Relaxed structures from a DFT study of As on Ge's site in GeSe (Pnma)

They can include metastable forms and reference structures, such as a clean host or a free molecule. Learned potentials proposed many of the starting structures, and made any amorphous part.

A periodic cell (AsGe23Se24, charge -1), relaxed in r2SCAN+rVV10:
48
Lattice="0 -3.7969 -9.0978 0 -11.3908 0 -10.9665 0 -4.5489" pbc="T T T"
Ge -9.765 -10.358 -13.114
Ge -9.726 -6.593 -12.995
Se -9.24 -12.381 -11.669
Se -9.369 -8.572 -11.349
Se -9.356 -4.767 -11.331
Ge -6.886 -4.827 -10.961
Ge -6.771 -12.277 -10.906
Ge -6.873 -8.519 -10.77
Ge -1.381 -8.558 -9.578
Ge -1.332 -4.793 -9.569
Se -7.063 -2.824 -9.286
Se -7.173 -10.48 -9.171
Se -3.676 -12.38 -9.057
Ge -9.677 -6.465 -9.089
Se -3.83 -4.784 -9.077
Se -3.874 -8.608 -9.02
Se -7.175 -6.763 -8.998
Ge -9.652 -10.573 -8.694
Ge -9.513 -2.698 -8.665
Ge -4.159 -10.551 -7.366
Ge -4.285 -6.669 -7.399
Ge -4.156 -2.868 -7.407
Se -9.822 -8.467 -7.34
Se -9.442 -4.698 -7.153
Se -9.173 -12.291 -6.823
Se -1.808 -6.656 -6.755
Se -1.692 -2.866 -6.758
Se -1.697 -10.47 -6.694
Ge -7.019 -4.768 -6.459
Ge -7.578 -8.672 -6.293
Ge -6.695 -12.435 -6.104
Ge -1.413 -8.509 -5.053
Ge -1.428 -4.764 -5.077
Ge -1.365 -12.388 -5.036
Se -7.388 -6.621 -4.809
As -8.997 -10.031 -4.553
Se -7.284 -3.004 -4.62
Se -3.864 -8.579 -4.486
Se -3.892 -4.771 -4.476
Se -3.832 -12.414 -4.415
Se -6.779 -10.822 -4.123
Ge -4.089 -10.462 -2.752
Ge -4.204 -6.699 -2.803
Ge -4.184 -2.919 -2.733
Se -1.629 -10.524 -2.231
Se -1.717 -6.609 -2.216
Se -1.677 -2.88 -2.16
Ge -1.144 -8.542 -0.661

A periodic cell (AsGe47Se48, charge -1), relaxed in r2SCAN+rVV10:
96
Lattice="-10.9665 0 9.0978 10.9665 0 9.0978 0 11.3908 9.0978" pbc="T T T"
Se -1.597 0.936 2.286
Ge -1.378 2.809 4.017
Se 3.882 0.933 4.44
Ge 1.381 0.946 4.995
Ge 1.343 4.739 5.078
Ge -4.153 0.922 6.306
Se 1.617 2.832 6.752
Se 1.606 6.618 6.785
Se -1.633 0.93 6.854
Se -1.617 4.729 6.856
Ge 4.113 2.816 7.328
Ge -1.353 2.829 8.561
Ge -1.346 6.638 8.559
Se 3.861 0.915 9.018
Se -3.849 2.829 9.125
Se 7.112 2.822 9.127
Se 3.874 4.695 9.053
Se -3.859 6.639 9.104
As -9.022 1.473 9.219
Se -6.826 0.527 9.556
Ge 1.368 0.927 9.59
Ge 1.374 4.736 9.621
Ge 1.322 8.576 9.736
Ge 6.874 0.923 10.839
Ge -4.121 4.74 10.805
Ge 6.85 4.723 10.831
Ge -4.144 8.536 10.805
Ge -4.039 0.951 10.862
Se -9.272 2.85 11.237
Se 1.615 2.813 11.314
Se 1.667 6.608 11.309
Se -1.554 0.927 11.412
Se -1.627 4.74 11.386
Se -1.641 8.531 11.389
Se 1.571 10.296 11.528
Ge 4.118 2.816 11.872
Ge -6.762 2.865 11.885
Ge -6.863 6.669 11.902
Ge 4.028 10.335 11.854
Ge 4.182 6.625 12.01
Ge -1.389 2.849 13.114
Ge -1.356 6.635 13.097
Ge -1.346 10.43 13.085
Se 3.856 0.939 13.586
Se -7.121 4.745 13.58
Se 3.835 4.679 13.603
Se -7.096 8.556 13.636
Se -3.892 2.833 13.662
Se 7.09 2.825 13.695
Se -3.879 6.635 13.666
Se 7.112 6.618 13.704
Se -3.872 10.432 13.668
Se 3.894 8.403 13.81
Ge 1.3 4.874 13.944
Ge 1.341 0.903 14.066
Ge 1.385 8.536 14.059
Ge -4.178 0.916 15.356
Ge -4.19 4.739 15.37
Ge 6.836 4.725 15.417
Ge -4.139 8.536 15.364
Ge 6.861 8.536 15.391
Se 1.3 2.961 15.533
Se 1.587 10.445 15.792
Se -1.674 0.923 15.917
Se -1.698 4.745 15.933
Se 1.53 6.577 15.854
Se -1.638 8.524 15.938
Se 9.373 8.536 15.947
Ge 4.026 6.621 16.302
Ge -6.852 6.585 16.448
Ge 4.078 10.424 16.364
Ge -6.777 10.375 16.581
Ge 3.566 2.709 16.728
Ge -1.361 2.827 17.603
Ge -1.383 6.628 17.64
Ge -1.324 10.416 17.63
Ge 9.637 10.441 17.652
Se 3.84 8.514 18.044
Se 3.82 4.781 18.159
Se -3.883 6.629 18.232
Se -7.13 8.436 18.151
Se 7.115 10.43 18.216
Se -3.818 10.413 18.263
Ge 1.372 4.846 18.724
Ge 1.359 8.54 18.683
Ge -4.154 8.512 19.961
Se 1.638 10.411 20.382
Se -1.612 4.717 20.508
Se 1.596 6.709 20.464
Se -1.636 8.51 20.511
Ge 4.14 10.435 21.002
Ge -1.348 6.618 22.209
Ge -1.356 10.404 22.224
Se -3.868 10.413 22.755
Ge 1.381 8.599 23.353
Se 1.665 10.531 25.048

A periodic cell (AsGe23Se24, atomic moments summing to 0.5 μB), relaxed in r2SCAN+rVV10:
48
Lattice="0 -3.7969 -9.0978 0 -11.3908 0 -10.9665 0 -4.5489" pbc="T T T"
As -9.475 -14.194 -12.987
Se -9.298 -8.47 -11.492
Se -9.291 -4.692 -11.463
Se -9.374 -12.228 -11.335
Ge -6.85 -12.26 -10.799
Ge -6.833 -8.469 -10.846
Ge -6.746 -4.663 -10.797
Ge -1.344 -12.356 -9.585
Ge -1.36 -8.554 -9.595
Ge -1.332 -4.754 -9.563
Se -7.192 -6.578 -9.166
Se -7.192 -10.353 -9.145
Se -7.19 -2.781 -9.13
Se -3.828 -12.379 -9.032
Se -3.829 -8.588 -9.028
Se -3.841 -4.785 -9.026
Ge -9.674 -10.406 -8.562
Ge -9.681 -2.808 -8.558
Ge -9.676 -6.609 -8.548
Ge -4.159 -2.894 -7.353
Ge -4.138 -10.492 -7.339
Ge -4.162 -6.694 -7.346
Se -9.278 -12.297 -6.895
Se -9.304 -8.502 -6.863
Se -9.304 -4.702 -6.885
Se -1.652 -10.457 -6.733
Se -1.676 -6.665 -6.748
Se -1.653 -2.867 -6.745
Ge -6.764 -12.346 -6.409
Ge -6.811 -8.463 -6.331
Ge -6.817 -4.691 -6.262
Ge -1.305 -12.354 -5.059
Ge -1.319 -8.552 -5.067
Ge -1.331 -4.756 -5.072
Se -7.081 -10.44 -4.722
Se -7.157 -6.613 -4.588
Se -7.13 -2.775 -4.619
Se -3.786 -12.373 -4.485
Se -3.793 -8.592 -4.483
Se -3.808 -4.791 -4.496
Ge -9.612 -2.798 -4.108
Ge -9.638 -6.602 -4.039
Ge -4.132 -10.498 -2.799
Ge -4.142 -6.697 -2.819
Ge -4.151 -2.887 -2.817
Se -1.674 -6.659 -2.178
Se -1.681 -2.863 -2.167
Se -1.653 -10.468 -2.15

A periodic cell (AsGe23Se24, charge +1), relaxed in HSE06:
48
Lattice="0 -3.7969 -9.0978 0 -11.3908 0 -10.9665 0 -4.5489" pbc="T T T"
Se -9.222 -12.348 -11.509
Se -9.326 -8.511 -11.526
Se -9.21 -4.676 -11.494
Ge -6.878 -8.472 -10.852
Ge -6.73 -12.286 -10.758
Ge -6.72 -4.671 -10.724
Ge -1.375 -12.366 -9.596
Ge -1.365 -8.565 -9.603
Ge -1.402 -4.788 -9.587
Se -7.254 -10.38 -9.18
Se -7.277 -6.602 -9.159
Se -7.18 -2.782 -9.083
Se -3.835 -12.386 -9.034
Se -3.818 -8.597 -9.041
Se -3.864 -4.802 -9.032
Ge -9.713 -10.425 -8.53
Ge -9.753 -6.613 -8.509
Ge -9.67 -2.82 -8.524
Ge -4.132 -10.493 -7.356
Ge -4.145 -6.717 -7.356
Ge -4.151 -2.903 -7.349
Se -9.301 -12.3 -6.854
Se -9.353 -8.528 -6.859
Se -9.321 -4.711 -6.85
Se -1.66 -10.479 -6.764
Se -1.674 -6.669 -6.767
Se -1.679 -2.876 -6.768
Ge -6.859 -8.418 -6.366
Ge -6.813 -12.322 -6.343
Ge -6.814 -4.687 -6.321
Ge -1.346 -12.372 -5.084
Ge -1.323 -8.567 -5.102
Ge -1.347 -4.765 -5.097
Se -7.058 -10.372 -4.64
Se -7.153 -6.59 -4.638
Se -7.132 -2.802 -4.638
Se -3.796 -12.387 -4.489
Se -3.778 -8.601 -4.494
Se -3.795 -4.798 -4.494
Ge -9.624 -6.604 -4.131
Ge -9.606 -2.824 -4.128
As -9.362 -10.413 -3.963
Ge -4.11 -10.499 -2.816
Ge -4.125 -6.71 -2.828
Ge -4.143 -2.91 -2.822
Se -1.672 -10.482 -2.175
Se -1.671 -6.677 -2.179
Se -1.686 -2.876 -2.183

A periodic cell (AsGe23Se24, net moment 1 μB), relaxed in HSE06:
48
Lattice="0 -3.7969 -9.0978 0 -11.3908 0 -10.9665 0 -4.5489" pbc="T T T"
Ge -9.647 -6.593 -12.95
Se -9.208 -12.327 -11.498
Se -9.212 -8.58 -11.412
Se -9.294 -4.819 -11.182
Ge -6.702 -12.33 -10.774
Ge -6.73 -8.54 -10.806
Ge -6.82 -4.739 -10.769
Ge -1.291 -12.36 -9.624
Ge -1.305 -8.573 -9.61
Ge -1.321 -4.787 -9.576
Se -7.128 -10.446 -9.14
Se -7.016 -6.668 -9.097
Se -7.112 -2.811 -9.101
Se -3.753 -12.393 -9.018
Se -3.766 -8.6 -9.018
Se -3.783 -4.799 -9.011
Ge -9.522 -6.591 -8.802
Ge -9.596 -2.813 -8.585
Ge -9.606 -10.397 -8.541
Ge -4.1 -10.507 -7.343
Ge -4.117 -6.714 -7.344
Ge -4.108 -2.906 -7.331
Se -9.309 -4.753 -6.992
Se -9.303 -12.303 -6.866
Se -9.297 -8.485 -6.924
Se -1.637 -10.476 -6.712
Se -1.646 -6.688 -6.71
Se -1.643 -2.874 -6.724
Ge -6.851 -8.465 -6.354
Ge -6.857 -12.323 -6.278
Ge -6.864 -4.652 -6.315
Ge -1.296 -4.768 -5.055
Ge -1.33 -12.372 -5.035
Ge -1.321 -8.58 -5.027
Se -7.13 -6.586 -4.661
Se -7.129 -10.375 -4.604
Se -7.208 -2.802 -4.586
Se -3.795 -12.386 -4.459
Se -3.787 -8.607 -4.463
Se -3.757 -4.798 -4.474
As -9.458 -10.221 -4.106
Ge -9.57 -6.61 -4.058
Ge -4.099 -10.503 -2.769
Ge -4.115 -6.703 -2.801
Ge -4.122 -2.915 -2.797
Se -1.632 -10.485 -2.175
Se -1.654 -6.674 -2.192
Se -1.655 -2.872 -2.167

A periodic cell (AsGe23Se24, charge -1), relaxed in HSE06:
48
Lattice="0 -3.7969 -9.0978 0 -11.3908 0 -10.9665 0 -4.5489" pbc="T T T"
Ge -9.676 -6.575 -12.85
Se -9.245 -8.493 -11.3
Se -9.372 -12.3 -11.246
Se -9.306 -4.682 -11.238
Ge -6.842 -12.317 -10.815
Ge -6.809 -8.45 -10.823
Ge -6.856 -4.646 -10.82
Ge -1.452 -12.361 -9.624
Ge -1.296 -8.552 -9.613
Ge -1.29 -4.763 -9.597
Se -7.068 -10.425 -9.157
Ge -9.477 -6.547 -9.06
Se -6.969 -6.547 -9.113
Se -7.122 -2.777 -9.094
Se -3.868 -12.387 -9.01
Se -3.784 -8.579 -9.03
Se -3.772 -4.778 -9.02
Ge -9.54 -10.377 -8.689
Ge -9.612 -2.811 -8.599
Ge -4.156 -6.695 -7.366
Ge -4.185 -10.466 -7.344
Ge -4.195 -2.925 -7.326
Se -9.193 -8.434 -7.175
Se -9.378 -4.753 -7.014
Se -9.375 -12.257 -6.924
Se -1.718 -10.463 -6.725
Se -1.686 -6.667 -6.709
Se -1.735 -2.857 -6.715
Ge -6.768 -8.479 -6.426
Ge -6.989 -4.666 -6.291
Ge -6.98 -12.264 -6.234
Ge -1.398 -12.357 -5.042
Ge -1.362 -8.58 -5.044
Ge -1.346 -4.742 -5.045
Se -7.19 -6.675 -4.696
Se -7.279 -10.258 -4.644
Se -7.279 -2.779 -4.56
Se -3.873 -12.369 -4.471
Se -3.837 -8.586 -4.48
Se -3.807 -4.786 -4.456
As -9.6 -9.62 -4.31
Ge -9.635 -7.067 -4.286
Ge -4.158 -10.488 -2.779
Ge -4.167 -6.696 -2.795
Ge -4.184 -2.894 -2.784
Se -1.681 -10.457 -2.195
Se -1.703 -6.673 -2.185
Se -1.704 -2.857 -2.174

A periodic cell (AsGe23Se24, charge +1), relaxed in DD-RSH-CAM:
48
Lattice="0 -3.7969 -9.0978 0 -11.3908 0 -10.9665 0 -4.5489" pbc="T T T"
Se -9.222 -12.348 -11.506
Se -9.328 -8.511 -11.524
Se -9.209 -4.677 -11.492
Ge -6.87 -8.471 -10.853
Ge -6.719 -12.284 -10.759
Ge -6.709 -4.671 -10.723
Ge -1.365 -12.366 -9.594
Ge -1.355 -8.564 -9.602
Ge -1.394 -4.788 -9.585
Se -7.256 -10.379 -9.177
Se -7.28 -6.603 -9.155
Se -7.181 -2.78 -9.08
Se -3.835 -12.386 -9.037
Se -3.817 -8.597 -9.044
Se -3.867 -4.803 -9.036
Ge -9.726 -10.425 -8.53
Ge -9.766 -6.614 -8.509
Ge -9.681 -2.819 -8.525
Ge -4.141 -10.494 -7.355
Ge -4.155 -6.718 -7.355
Ge -4.161 -2.904 -7.348
Se -9.302 -12.299 -6.851
Se -9.356 -8.529 -6.855
Se -1.658 -10.479 -6.767
Se -1.672 -6.668 -6.771
Se -9.323 -4.711 -6.847
Se -1.677 -2.875 -6.772
Ge -6.851 -8.418 -6.368
Ge -6.802 -12.32 -6.345
Ge -6.806 -4.685 -6.32
Ge -1.335 -12.372 -5.084
Ge -1.309 -8.567 -5.102
Ge -1.335 -4.764 -5.098
Se -7.055 -10.372 -4.638
Se -7.153 -6.589 -4.635
Se -7.132 -2.8 -4.635
Se -3.795 -12.388 -4.492
Se -3.775 -8.602 -4.497
Se -3.792 -4.799 -4.497
Ge -9.634 -6.605 -4.131
Ge -9.616 -2.823 -4.129
As -9.367 -10.413 -3.964
Ge -4.12 -10.5 -2.816
Ge -4.135 -6.711 -2.828
Ge -4.154 -2.911 -2.822
Se -1.673 -10.482 -2.177
Se -1.67 -6.677 -2.181
Se -1.686 -2.875 -2.185

A periodic cell (AsGe23Se24, net moment 1 μB), relaxed in DD-RSH-CAM:
48
Lattice="0 -3.7969 -9.0978 0 -11.3908 0 -10.9665 0 -4.5489" pbc="T T T"
Ge -9.659 -6.591 -12.951
Se -9.209 -12.331 -11.497
Se -9.212 -8.58 -11.411
Se -9.295 -4.812 -11.179
Ge -6.69 -12.33 -10.773
Ge -6.718 -8.539 -10.807
Ge -6.81 -4.735 -10.767
Ge -1.278 -12.361 -9.624
Ge -1.294 -8.572 -9.609
Ge -1.312 -4.787 -9.573
Se -7.129 -10.445 -9.137
Se -7.017 -6.667 -9.095
Se -7.111 -2.81 -9.095
Se -3.751 -12.394 -9.021
Se -3.765 -8.601 -9.022
Se -3.784 -4.8 -9.014
Ge -9.531 -6.592 -8.807
Ge -9.606 -2.814 -8.586
Ge -9.617 -10.395 -8.541
Ge -4.109 -10.508 -7.343
Ge -4.129 -6.716 -7.344
Ge -4.119 -2.907 -7.33
Se -9.311 -4.756 -6.99
Se -9.305 -12.303 -6.863
Se -9.3 -8.484 -6.918
Se -1.635 -10.475 -6.714
Se -1.646 -6.689 -6.713
Se -1.643 -2.873 -6.727
Ge -6.843 -8.464 -6.354
Ge -6.847 -12.321 -6.28
Ge -6.858 -4.651 -6.315
Ge -1.284 -4.768 -5.056
Ge -1.32 -12.372 -5.034
Ge -1.311 -8.58 -5.024
Se -7.13 -6.586 -4.656
Se -7.127 -10.376 -4.601
Se -7.21 -2.8 -4.584
Se -3.796 -12.385 -4.463
Se -3.788 -8.608 -4.466
Se -3.754 -4.798 -4.477
As -9.462 -10.226 -4.108
Ge -9.581 -6.613 -4.059
Ge -4.109 -10.505 -2.768
Ge -4.125 -6.704 -2.8
Ge -4.132 -2.916 -2.797
Se -1.631 -10.486 -2.179
Se -1.654 -6.674 -2.193
Se -1.654 -2.87 -2.168

A periodic cell (AsGe23Se24, charge -1), relaxed in DD-RSH-CAM:
48
Lattice="0 -3.7969 -9.0978 0 -11.3908 0 -10.9665 0 -4.5489" pbc="T T T"
Ge -9.69 -6.576 -12.852
Se -9.245 -8.497 -11.299
Se -9.375 -12.301 -11.246
Se -9.309 -4.678 -11.237
Ge -6.833 -12.317 -10.816
Ge -6.796 -8.451 -10.822
Ge -6.847 -4.645 -10.819
Ge -1.443 -12.363 -9.625
Ge -1.282 -8.551 -9.611
Ge -1.276 -4.762 -9.595
Se -7.067 -10.425 -9.153
Ge -9.487 -6.547 -9.065
Se -6.971 -6.547 -9.11
Se -7.125 -2.778 -9.093
Se -3.865 -12.389 -9.011
Se -3.783 -8.581 -9.035
Se -3.77 -4.779 -9.023
Ge -9.549 -10.376 -8.69
Ge -9.624 -2.809 -8.6
Ge -4.167 -6.698 -7.368
Ge -4.196 -10.466 -7.343
Ge -4.207 -2.928 -7.325
Se -9.192 -8.434 -7.17
Se -9.38 -4.756 -7.012
Se -9.375 -12.256 -6.921
Se -1.719 -10.46 -6.729
Se -1.687 -6.667 -6.712
Se -1.738 -2.857 -6.718
Ge -6.754 -8.478 -6.42
Ge -6.983 -4.665 -6.291
Ge -6.97 -12.263 -6.234
Ge -1.39 -12.356 -5.044
Ge -1.353 -8.58 -5.042
Ge -1.335 -4.742 -5.045
Se -7.185 -6.67 -4.688
Se -7.277 -10.264 -4.639
Se -7.282 -2.78 -4.557
Se -3.877 -12.37 -4.477
Se -3.839 -8.588 -4.484
Se -3.805 -4.787 -4.459
As -9.607 -9.618 -4.318
Ge -9.64 -7.051 -4.282
Ge -4.168 -10.491 -2.778
Ge -4.176 -6.698 -2.795
Ge -4.195 -2.895 -2.784
Se -1.678 -10.457 -2.198
Se -1.702 -6.673 -2.186
Se -1.705 -2.856 -2.175
